Relaxed structures from a DFT study of interstitial Li in Al2O3 (R-3c)

They can include metastable forms, forms that only their symmetry keeps from distorting, and reference structures, such as a clean host or a free molecule. Many lattices were held, and may come from another functional.

A supercell with the defect (32 Al, 1 Li and 48 O atoms, charge +1), relaxed in r2SCAN:
81
Lattice="-4.7539 -8.2341 0 -9.5079 0 0 -4.7539 -2.7447 -8.6536" pbc="T T T"
Al -9.508 -8.243 -8.427
Al -11.893 -4.112 -8.427
Al -7.123 -4.112 -8.427
Al -14.262 -8.233 -8.313
O -8.587 -9.604 -7.571
O -11.146 -8.34 -7.562
O -8.763 -6.748 -7.622
O -10.972 -5.505 -7.622
O -6.219 -5.482 -7.563
O -13.531 -4.229 -7.57
O -8.789 -4.213 -7.621
O -11.158 -2.643 -7.563
O -6.405 -2.633 -7.571
O -13.333 -9.608 -7.544
O -15.916 -8.351 -7.543
O -13.536 -6.741 -7.544
Al -11.883 -6.862 -6.728
Al -7.131 -6.86 -6.728
Al -9.509 -2.745 -6.728
Al -4.754 -2.745 -6.737
Al -9.508 -5.489 -6.468
Al -16.643 -9.606 -6.242
Al -11.883 -9.611 -6.242
Al -14.259 -5.486 -6.242
O -14.99 -9.732 -5.402
O -10.239 -9.724 -5.408
O -12.602 -8.117 -5.402
O -7.866 -8.113 -5.4
O -15.194 -6.855 -5.402
O -10.387 -6.825 -5.421
O -12.6 -5.602 -5.4
O -7.911 -5.585 -5.421
O -10.225 -4.062 -5.421
O -5.476 -4.007 -5.408
O -8.058 -2.756 -5.4
O -12.808 -2.739 -5.408
Al -9.514 -8.253 -4.578
Al -14.262 -8.234 -4.565
Al -11.898 -4.103 -4.577
Al -7.111 -4.113 -4.578
Li -9.508 -5.489 -4.327
Al -11.904 -6.866 -4.076
Al -7.117 -6.876 -4.076
Al -9.502 -2.725 -4.076
Al -4.754 -2.744 -4.088
O -10.958 -8.223 -3.254
O -6.416 -5.376 -3.254
O -3.822 -4.124 -3.252
O -11.15 -2.866 -3.254
O -6.414 -2.861 -3.252
O -4.026 -1.246 -3.252
O -6.207 -8.239 -3.246
O -13.539 -6.972 -3.245
O -8.791 -6.917 -3.233
O -11.104 -5.394 -3.233
O -8.628 -4.154 -3.233
O -8.777 -1.254 -3.246
Al -4.757 -5.493 -2.412
Al -7.132 -1.368 -2.412
Al -2.372 -1.373 -2.412
Al -9.507 -5.49 -2.186
Al -14.262 -8.234 -1.917
Al -9.507 -8.233 -1.926
Al -11.884 -4.118 -1.926
Al -7.132 -4.116 -1.926
O -12.61 -8.346 -1.083
O -7.857 -8.336 -1.091
O -5.484 -6.75 -1.083
O -12.796 -5.496 -1.091
O -5.479 -4.238 -1.11
O -7.87 -2.639 -1.092
O -3.1 -2.628 -1.11
O -10.429 -1.375 -1.083
O -5.683 -1.371 -1.11
O -10.226 -6.766 -1.033
O -8.044 -5.474 -1.032
O -10.253 -4.231 -1.031
Al -4.754 -2.745 -0.341
Al -11.892 -6.867 -0.227
Al -7.123 -6.866 -0.227
Al -9.508 -2.736 -0.227

A supercell with the defect (64 Al, 1 Li and 96 O atoms, charge +1), relaxed in r2SCAN:
161
Lattice="9.5079 -5.4894 -4.3268 0 10.9788 -4.3268 9.5079 5.4894 4.3268" pbc="T T T"
O 7.856 5.6 -7.569
Al 9.505 5.488 -6.732
Al 9.51 2.746 -6.254
Al 7.131 6.863 -6.25
Al 11.871 6.859 -6.247
O 8.783 -1.48 -5.41
O 8.573 1.382 -5.406
O 11.155 2.634 -5.409
O 8.78 4.225 -5.41
O 6.202 5.481 -5.405
O 10.959 5.489 -5.406
O 8.775 6.747 -5.405
O 13.53 6.742 -5.427
O 6.399 8.346 -5.41
O 11.148 8.348 -5.41
Al 14.262 8.234 -4.664
Al 9.509 0.002 -4.567
Al 7.149 4.125 -4.575
Al 11.882 4.116 -4.569
Al 4.752 8.235 -4.567
Al 9.503 8.235 -4.567
Li 4.754 2.745 -4.327
Al 9.506 -2.742 -4.085
Al 7.147 1.361 -4.079
Al 11.883 1.377 -4.086
Al 4.756 5.509 -4.079
Al 9.507 5.491 -4.086
Al 14.263 5.477 -4.1
Al 2.374 9.602 -4.086
Al 7.13 9.603 -4.085
Al 11.874 9.612 -4.1
Al 16.649 9.613 -4.1
O 15.007 6.973 -3.29
O 12.798 8.22 -3.29
O 14.982 9.509 -3.29
O 10.424 -4.117 -3.245
O 7.859 -2.854 -3.244
O 12.604 -2.857 -3.226
O 10.233 -1.257 -3.248
O 5.483 -1.244 -3.248
O 8.049 -0.001 -3.243
O 12.804 0.009 -3.243
O 5.472 1.316 -3.235
O 10.231 1.264 -3.249
O 3.158 2.837 -3.235
O 7.848 2.859 -3.248
O 12.613 2.86 -3.246
O 5.632 4.081 -3.235
O 10.427 4.121 -3.243
O 15.184 4.12 -3.242
O 3.108 5.367 -3.248
O 7.844 5.371 -3.248
O 12.619 5.385 -3.244
O 0.725 6.97 -3.243
O 5.485 6.972 -3.243
O 10.232 6.972 -3.242
O 3.298 8.228 -3.249
O 8.051 8.233 -3.244
O 17.551 8.236 -3.244
O 0.725 9.493 -3.246
O 5.48 9.491 -3.248
O 10.238 9.492 -3.242
O 3.098 11.084 -3.243
O 7.862 11.086 -3.245
O 12.616 11.082 -3.244
O 5.681 12.344 -3.226
Al 7.133 -1.374 -2.4
Al 11.876 -1.361 -2.407
Al 9.51 2.745 -2.404
Al 14.262 2.748 -2.405
Al 2.376 6.863 -2.404
Al 7.131 6.864 -2.4
Al 11.875 6.859 -2.41
Al 16.646 6.854 -2.41
Al 4.749 10.965 -2.407
Al 9.511 10.977 -2.405
Al 14.265 10.989 -2.41
Al 4.754 2.745 -2.189
Al 14.262 8.234 -2.138
Al 4.751 -0.01 -1.917
Al 9.505 0.002 -1.922
Al 14.267 0.014 -1.92
Al 2.369 4.124 -1.917
Al 7.141 4.12 -1.917
Al 11.884 4.114 -1.927
Al 16.64 4.116 -1.923
Al 4.754 8.231 -1.922
Al 9.506 8.234 -1.923
Al 7.14 12.34 -1.92
Al 11.883 12.353 -1.927
O 3.832 -1.377 -1.085
O 8.584 -1.371 -1.081
O 13.335 -1.365 -1.101
O 1.652 -0.111 -1.085
O 6.4 -0.103 -1.083
O 11.154 -0.107 -1.082
O 15.918 -0.105 -1.083
O 8.778 1.486 -1.085
O 13.536 1.488 -1.079
O 1.465 2.743 -1.083
O 10.965 2.746 -1.083
O 15.718 2.75 -1.078
O 8.784 4.007 -1.085
O 13.531 4.007 -1.084
O 1.646 5.604 -1.085
O 6.397 5.594 -1.083
O 11.172 5.608 -1.079
O 15.908 5.612 -1.078
O 3.832 6.859 -1.085
O 8.589 6.858 -1.084
O 13.384 6.898 -1.092
O 6.403 8.119 -1.081
O 11.168 8.12 -1.078
O 15.858 8.142 -1.092
O 4.024 9.714 -1.082
O 8.785 9.715 -1.078
O 13.544 9.663 -1.092
O 6.212 10.97 -1.083
O 10.967 10.98 -1.084
O 8.783 12.236 -1.079
O 13.532 12.223 -1.079
O 6.412 13.836 -1.101
O 11.157 13.833 -1.083
O 4.034 1.469 -1.036
O 6.218 2.759 -1.036
O 4.009 4.006 -1.036
Al 2.367 1.366 -0.227
Al 7.142 1.367 -0.227
Al 11.886 1.375 -0.242
Al 16.642 1.377 -0.24
Al 4.753 5.502 -0.227
Al 9.509 5.487 -0.24
Al 14.26 5.47 -0.248
Al 7.133 9.602 -0.24
Al 11.869 9.617 -0.248
Al 9.51 13.721 -0.242
Al 9.513 2.744 0.24
Al 14.264 2.744 0.24
Al 7.134 6.862 0.242
Al 11.867 6.853 0.248
Al 9.507 10.977 0.24
Al 4.754 2.745 0.337
O 10.432 1.371 1.081
O 15.184 1.377 1.085
O 7.868 2.63 1.084
O 12.617 2.633 1.084
O 5.486 4.237 1.1
O 10.241 4.231 1.078
O 8.056 5.49 1.079
O 12.814 5.497 1.078
O 5.484 6.755 1.082
O 10.236 6.753 1.084
O 7.861 8.345 1.083
O 10.443 9.597 1.079
O 7.862 10.864 1.085
Al 7.145 4.12 1.92
Al 11.884 4.115 1.923
Al 9.505 8.233 1.927
Al 9.511 5.491 2.405
O 8.592 4.117 3.245
O 8.783 6.975 3.246

A supercell with the defect (32 Al, 1 Li and 48 O atoms, charge +1), relaxed in HSE06:
81
Lattice="-4.7509 -8.2288 0 -9.5018 0 0 -4.7509 -2.7429 -8.6486" pbc="T T T"
Al -9.502 -8.238 -8.421
Al -11.885 -4.11 -8.421
Al -7.118 -4.109 -8.421
Al -14.252 -8.228 -8.305
O -8.581 -9.598 -7.566
O -11.139 -8.335 -7.558
O -8.757 -6.743 -7.619
O -10.964 -5.502 -7.618
O -6.215 -5.479 -7.558
O -13.522 -4.226 -7.566
O -8.784 -4.21 -7.617
O -11.151 -2.641 -7.558
O -6.401 -2.631 -7.566
O -13.324 -9.602 -7.539
O -15.906 -8.346 -7.538
O -13.528 -6.737 -7.539
Al -11.876 -6.858 -6.724
Al -7.126 -6.856 -6.725
Al -9.503 -2.744 -6.724
Al -4.751 -2.743 -6.734
Al -9.502 -5.486 -6.465
Al -16.633 -9.6 -6.237
Al -11.876 -9.605 -6.237
Al -14.25 -5.482 -6.237
O -14.98 -9.726 -5.398
O -10.232 -9.718 -5.405
O -12.594 -8.112 -5.399
O -7.86 -8.107 -5.397
O -15.184 -6.851 -5.398
O -10.38 -6.821 -5.418
O -12.592 -5.599 -5.396
O -7.906 -5.581 -5.418
O -10.219 -4.059 -5.418
O -5.473 -4.004 -5.405
O -8.053 -2.754 -5.396
O -12.8 -2.738 -5.404
Al -14.253 -8.229 -4.563
Al -9.508 -8.248 -4.576
Al -11.89 -4.1 -4.576
Al -7.107 -4.11 -4.576
Li -9.502 -5.486 -4.324
Al -11.896 -6.861 -4.072
Al -7.113 -6.871 -4.073
Al -9.496 -2.724 -4.072
Al -4.751 -2.743 -4.085
O -10.95 -8.218 -3.252
O -6.412 -5.373 -3.252
O -3.819 -4.121 -3.25
O -11.143 -2.865 -3.252
O -4.023 -1.245 -3.25
O -6.203 -8.234 -3.244
O -13.531 -6.968 -3.243
O -8.785 -6.913 -3.23
O -11.097 -5.391 -3.231
O -8.623 -4.151 -3.231
O -6.41 -2.86 -3.25
O -8.771 -1.253 -3.244
Al -4.754 -5.49 -2.411
Al -7.128 -1.367 -2.411
Al -2.371 -1.372 -2.411
Al -9.502 -5.486 -2.184
Al -14.253 -8.229 -1.914
Al -9.501 -8.228 -1.924
Al -11.877 -4.116 -1.924
Al -7.128 -4.114 -1.924
O -12.602 -8.341 -1.082
O -7.852 -8.331 -1.09
O -5.481 -6.745 -1.083
O -12.788 -5.493 -1.09
O -5.475 -4.235 -1.11
O -7.865 -2.637 -1.091
O -3.098 -2.626 -1.11
O -10.422 -1.374 -1.082
O -5.679 -1.37 -1.11
O -10.22 -6.762 -1.031
O -8.039 -5.47 -1.03
O -10.246 -4.229 -1.03
Al -4.751 -2.743 -0.343
Al -11.885 -6.862 -0.228
Al -7.118 -6.862 -0.228
Al -9.502 -2.734 -0.228

A supercell with the defect (32 Al, 1 Li and 48 O atoms, charge +1), relaxed in PBEsol:
81
Lattice="-4.7727 -8.2666 0 -9.5455 0 0 -4.7727 -2.7555 -8.6721" pbc="T T T"
Al -9.545 -8.276 -8.443
Al -11.94 -4.128 -8.443
Al -7.151 -4.128 -8.443
Al -14.318 -8.266 -8.323
O -13.383 -9.647 -7.559
O -8.619 -9.641 -7.587
O -15.981 -8.386 -7.558
O -11.19 -8.375 -7.577
O -13.591 -6.765 -7.559
O -8.796 -6.773 -7.643
O -11.014 -5.528 -7.642
O -6.242 -5.503 -7.578
O -13.585 -4.247 -7.586
O -8.826 -4.229 -7.641
O -11.205 -2.652 -7.578
O -6.432 -2.642 -7.586
Al -4.772 -2.756 -6.754
Al -11.93 -6.89 -6.745
Al -7.159 -6.887 -6.745
Al -9.547 -2.757 -6.745
Al -9.545 -5.511 -6.484
Al -16.71 -9.644 -6.251
Al -11.93 -9.649 -6.251
Al -14.315 -5.507 -6.251
O -15.048 -9.773 -5.413
O -10.278 -9.765 -5.419
O -12.65 -8.148 -5.414
O -7.896 -8.143 -5.412
O -15.256 -6.882 -5.413
O -10.429 -6.851 -5.434
O -12.648 -5.626 -5.411
O -7.943 -5.609 -5.434
O -10.264 -4.077 -5.434
O -5.497 -4.021 -5.419
O -12.861 -2.75 -5.418
O -8.092 -2.768 -5.411
Al -14.318 -8.267 -4.579
Al -9.552 -8.285 -4.591
Al -11.944 -4.119 -4.59
Al -7.14 -4.13 -4.59
Li -9.545 -5.511 -4.336
Al -11.95 -6.892 -4.082
Al -7.147 -6.903 -4.082
Al -4.772 -2.755 -4.093
Al -9.539 -2.737 -4.081
O -10.999 -8.255 -3.261
O -6.23 -8.272 -3.254
O -13.594 -7.001 -3.253
O -6.443 -5.396 -3.261
O -3.835 -4.14 -3.259
O -11.194 -2.88 -3.261
O -6.44 -2.874 -3.258
O -8.813 -1.257 -3.253
O -4.043 -1.249 -3.259
O -8.827 -6.945 -3.238
O -11.148 -5.414 -3.238
O -8.662 -4.171 -3.238
Al -4.776 -5.515 -2.421
Al -7.161 -1.373 -2.421
Al -2.381 -1.379 -2.421
Al -9.545 -5.511 -2.188
Al -14.318 -8.267 -1.918
Al -9.544 -8.266 -1.927
Al -11.931 -4.135 -1.927
Al -7.161 -4.132 -1.927
O -12.659 -8.38 -1.086
O -7.886 -8.37 -1.094
O -5.506 -6.775 -1.086
O -12.849 -5.519 -1.094
O -5.5 -4.258 -1.113
O -7.901 -2.647 -1.095
O -3.11 -2.637 -1.114
O -10.471 -1.381 -1.086
O -5.708 -1.376 -1.113
O -10.265 -6.793 -1.031
O -8.076 -5.494 -1.03
O -10.294 -4.25 -1.029
Al -4.773 -2.756 -0.349
Al -11.94 -6.894 -0.23
Al -7.151 -6.894 -0.23
Al -9.545 -2.746 -0.229
